Computed properties of MoIr2Zn (P4/mmm)

This crystal was modelled from MoRh2Zn (P4/mmm) by replacing Rh by Ir.

Our DFT code relaxed the cell in r2SCAN, with our DFT code's soft PAW datasets, plane waves to 500 eV, Gaussian smearing of 0.1 eV. That geometry also served for RPA@r2SCAN (VASP). A copy was also relaxed with the hybrid HSE06 (our DFT code) and PBEsol (our DFT code).

Computing times, on virtual CPUs of a shared AMD EPYC server
Method | k-points | One run
r2SCAN (our DFT code) | 13×13×5 | 30 s on 1 CPU
PBEsol (our DFT code) | 13×13×5 | 18 s on 1 CPU
rMS-RPBEl (VASP) | 13×13×5 | not given
r2SCAN (our DFT code, second run) | 13×13×5 | 15 s on 1 CPU
HSE06 (our DFT code) | 11×11×4 | 37 s on 2 CPUs
RPA@r2SCAN (VASP) | n/a | not given
One run is the wall time to compute the 4-atom cell from scratch, at fixed geometry with those k-points, plus any analysis of its bands, orbitals and charges, which differs between methods. The RPA's time for a cell covers about twenty starts of its program, on the primitive cell and several k-meshes, which count as one run.

The RPA's numerical error is about 5 meV per atom in a crystal with a clear gap and 15 in one without, or at times three times that, so it doesn't resolve smaller differences. HSE06 tends to make a metal's bands too wide and its moments too large, so a GGA is often nearer to measurement. The density of states is a broadened average over interpolated bands, and can be 20% or more from the value at the Fermi level itself.

data_MoIr2Zn
_symmetry_space_group_name_H-M 'P4/mmm'
_symmetry_Int_Tables_number 123
_cell_length_a 2.814
_cell_length_b 2.814
_cell_length_c 7.177
_cell_angle_alpha 90
_cell_angle_beta 90
_cell_angle_gamma 90
loop_
_atom_site_label
_atom_site_fract_x
_atom_site_fract_y
_atom_site_fract_z
Zn1 0 0 0.5
Mo1 0 0 0
Ir1 0.5 0.5 0.2542

At 0 K, r2SCAN finds no imaginary vibration at the zone centre.

Formation energy (eV/atom): r2SCAN gives −0.324, HSE06 gives −0.349, PBEsol gives −0.295, RPA@r2SCAN gives −0.307
Volume per atom (Å³): r2SCAN gives 14.21, HSE06 gives 14.12, PBEsol gives 14.04
Bulk modulus (GPa): HSE06 gives 267, PBEsol gives 269
Density of states at E_F (states/eV per atom): r2SCAN gives 0.49, HSE06 gives 0.37, PBEsol gives 0.52
Shear modulus (GPa): HSE06 gives 147, PBEsol gives 137
Debye temperature from elasticity (K): HSE06 gives 415, PBEsol gives 401
Highest phonon at Γ (cm⁻¹): r2SCAN gives 240, HSE06 gives 259, PBEsol gives 239

It has no band gap in r2SCAN, and the states at the Fermi level are mainly Ir d and Mo d. It has none in HSE06 either.